Relaxed structures: Ga2B3N3P2

Hydrostatic pressure was applied to Ga2B3N3P2. The atoms and the lattice relaxed at each pressure.

Ga2B3N3P2 (I-4m2), relaxed in PBEsol (VASP):
{"group": "I-4m2", "cell": {"a": 2.889, "c": 23.971}, "sites": [["B", "2a", 0, 0, 0], ["B", "4e", 0, 0, 0.2146], ["Ga", "4e", 0, 0, 0.3731], ["N", "2c", 0, 0.5, 0.25], ["N", "4f", 0, 0.5, 0.6807], ["P", "4f", 0, 0.5, 0.0495]]}

Ga2B3N3P2 (I-4m2), relaxed in TM (VASP):
{"group": "I-4m2", "cell": {"a": 2.882, "c": 24.027}, "sites": [["B", "2b", 0, 0, 0.5], ["B", "4e", 0, 0, 0.2853], ["Ga", "4e", 0, 0, 0.1266], ["N", "2d", 0, 0.5, 0.75], ["N", "4f", 0, 0.5, 0.1808], ["P", "4f", 0, 0.5, 0.5495]]}

Ga2B3N3P2 (I-4m2), at 3 GPa, relaxed in PBEsol (VASP):
{"group": "I-4m2", "cell": {"a": 2.871, "c": 23.897}, "sites": [["B", "2a", 0, 0, 0], ["B", "4e", 0, 0, 0.2146], ["Ga", "4e", 0, 0, 0.3732], ["N", "2c", 0, 0.5, 0.25], ["N", "4f", 0, 0.5, 0.6806], ["P", "4f", 0, 0.5, 0.0496]]}

Ga2B3N3P2 (I-4m2), at 3 GPa, relaxed in r2SCAN (VASP) (doubtful: it relaxed to a cell whose proportions differ from the given one's by over 8%):
{"group": "I-4m2", "cell": {"a": 2.983, "c": 22.674}, "sites": [["B", "2a", 0, 0, 0], ["B", "4e", 0, 0, 0.2135], ["Ga", "4e", 0, 0, 0.3757], ["N", "2c", 0, 0.5, 0.25], ["N", "4f", 0, 0.5, 0.6782], ["P", "4f", 0, 0.5, 0.05]]}

Ga2B3N3P2 (I-4m2), at 6 GPa, relaxed in PBEsol (VASP):
{"group": "I-4m2", "cell": {"a": 2.854, "c": 23.82}, "sites": [["B", "2b", 0, 0, 0.5], ["B", "4e", 0, 0, 0.2854], ["Ga", "4e", 0, 0, 0.1267], ["N", "2d", 0, 0.5, 0.75], ["N", "4f", 0, 0.5, 0.1806], ["P", "4f", 0, 0.5, 0.5497]]}

Ga2B3N3P2 (I-4m2), at 6 GPa, relaxed in r2SCAN (VASP) (doubtful: the cell's symmetry or starting geometry may have kept it from a lower structure):
{"group": "I-4m2", "cell": {"a": 2.912, "c": 23.277}, "sites": [["B", "2a", 0, 0, 0], ["B", "4e", 0, 0, 0.2141], ["Ga", "4e", 0, 0, 0.3746], ["N", "2c", 0, 0.5, 0.25], ["N", "4f", 0, 0.5, 0.6794], ["P", "4f", 0, 0.5, 0.05]]}

Ga2B3N3P2 (I-4m2), at 9 GPa, relaxed in PBEsol (VASP):
{"group": "I-4m2", "cell": {"a": 2.839, "c": 23.74}, "sites": [["B", "2a", 0, 0, 0], ["B", "4e", 0, 0, 0.2146], ["Ga", "4e", 0, 0, 0.3734], ["N", "2c", 0, 0.5, 0.25], ["N", "4f", 0, 0.5, 0.6806], ["P", "4f", 0, 0.5, 0.0497]]}

Ga2B3N3P2 (I-4m2), at 9 GPa, relaxed in r2SCAN (VASP) (doubtful: the cell's symmetry or starting geometry may have kept it from a lower structure):
{"group": "I-4m2", "cell": {"a": 2.878, "c": 23.422}, "sites": [["B", "2a", 0, 0, 0], ["B", "4e", 0, 0, 0.2143], ["Ga", "4e", 0, 0, 0.3743], ["N", "2c", 0, 0.5, 0.25], ["N", "4f", 0, 0.5, 0.6797], ["P", "4f", 0, 0.5, 0.05]]}

Ga2B3N3P2 (I-4m2), at 9 GPa, relaxed in TM (VASP):
{"group": "I-4m2", "cell": {"a": 2.833, "c": 23.781}, "sites": [["B", "2a", 0, 0, 0], ["B", "4e", 0, 0, 0.2146], ["Ga", "4e", 0, 0, 0.3739], ["N", "2c", 0, 0.5, 0.25], ["N", "4f", 0, 0.5, 0.6806], ["P", "4f", 0, 0.5, 0.0496]]}
